Relaxed structures: InGa3Al2N6

One point defect at a time was put into InGa3Al2N6: N vacancy (site 4 of 6); Ga vacancy (site 2 of 3); N interstitial. The perfect cell has 36 atoms. Its lattice was held, and the atoms relaxed.

A neutral N vacancy (site 4 of 6) in InGa3Al2N6 (P3m1), 36-atom cell, spin-polarized, relaxed in PBE (VASP):
{"group": "P31m", "cell": {"a": 5.616, "c": 15.896}, "sites": [["Al", "1a", 0, 0, 0.3381], ["Al", "1a", 0, 0, 0.6614], ["Al", "2b", "1/3", "2/3", 0.3416], ["Al", "2b", "1/3", "2/3", 0.6599], ["Ga", "3c", 0, 0.3237, 0.5002], ["Ga", "3c", 0, 0.3328, 0.18], ["Ga", "3c", 0, 0.3337, 0.8212], ["In", "1a", 0, 0, 0.001], ["In", "2b", "1/3", "2/3", 0.0017], ["N", "1a", 0, 0, 0.1409], ["N", "1a", 0, 0, 0.7805], ["N", "2b", "1/3", "2/3", 0.1416], ["N", "2b", "1/3", "2/3", 0.4605], ["N", "2b", "1/3", "2/3", 0.7793], ["N", "3c", 0, 0.3315, 0.6247], ["N", "3c", 0, 0.3321, 0.3069], ["N", "3c", 0, 0.334, 0.9434]]}

A neutral Ga vacancy (site 2 of 3) in InGa3Al2N6 (P3m1), 36-atom cell, spin-polarized, relaxed in PBE (VASP):
{"group": "P31m", "cell": {"a": 5.616, "c": 15.896}, "sites": [["Al", "3c", 0, 0.6657, 0.3392], ["Al", "3c", 0, 0.6659, 0.661], ["Ga", "1a", 0, 0, 0.1807], ["Ga", "1a", 0, 0, 0.8195], ["Ga", "2b", "1/3", "2/3", 0.1791], ["Ga", "2b", "1/3", "2/3", 0.5047], ["Ga", "2b", "1/3", "2/3", 0.8215], ["In", "3c", 0, 0.668, 0.0015], ["N", "1a", 0, 0, 0.3055], ["N", "1a", 0, 0, 0.6382], ["N", "1a", 0, 0, 0.9427], ["N", "2b", "1/3", "2/3", 0.3019], ["N", "2b", "1/3", "2/3", 0.6275], ["N", "2b", "1/3", "2/3", 0.9441], ["N", "3c", 0, 0.6207, 0.4559], ["N", "3c", 0, 0.6646, 0.7818], ["N", "3c", 0, 0.6677, 0.1388]]}

A neutral N interstitial in InGa3Al2N6 (P3m1), 36-atom cell, spin-polarized, relaxed in PBE (VASP):
37
Lattice="0 5.6164 0 -4.8639 -2.8082 0 0 0 15.8956" pbc="T T T"
In -3.163 1.901 0.05
N -4.677 -0.89 2.151
N -1.483 4.686 2.183
N -3.092 1.876 2.26
Ga -1.409 0.957 2.723
Ga -4.746 0.952 2.879
Ga -3.099 3.76 2.856
N -1.035 0.787 4.661
N -3.172 3.735 4.82
N -0.079 3.729 4.844
N -2.306 0.763 5.215
Al -4.638 -0.827 5.422
Al -3.556 2.04 5.513
Al -1.634 4.619 5.469
N -4.852 -0.886 7.313
N -1.608 -0.923 7.374
N -3.311 1.962 7.404
Ga -1.638 0.985 7.937
Ga -3.25 -1.806 8.04
Ga -0.017 3.771 8.044
N -1.597 0.983 9.935
N -3.224 -1.819 9.994
N -4.845 0.969 9.998
Al -4.849 -0.899 10.542
Al -1.596 -0.881 10.528
Al -3.21 1.911 10.517
N -4.822 -0.902 12.436
N -1.573 -0.89 12.424
N -3.188 1.907 12.411
Ga -4.809 0.981 13.05
Ga -1.578 0.975 13.077
Ga -3.189 3.774 13.052
N -4.767 0.983 14.987
N -1.548 0.969 15.02
N -3.151 3.751 14.99
In -4.762 -0.896 15.866
In -1.537 4.697 15.893
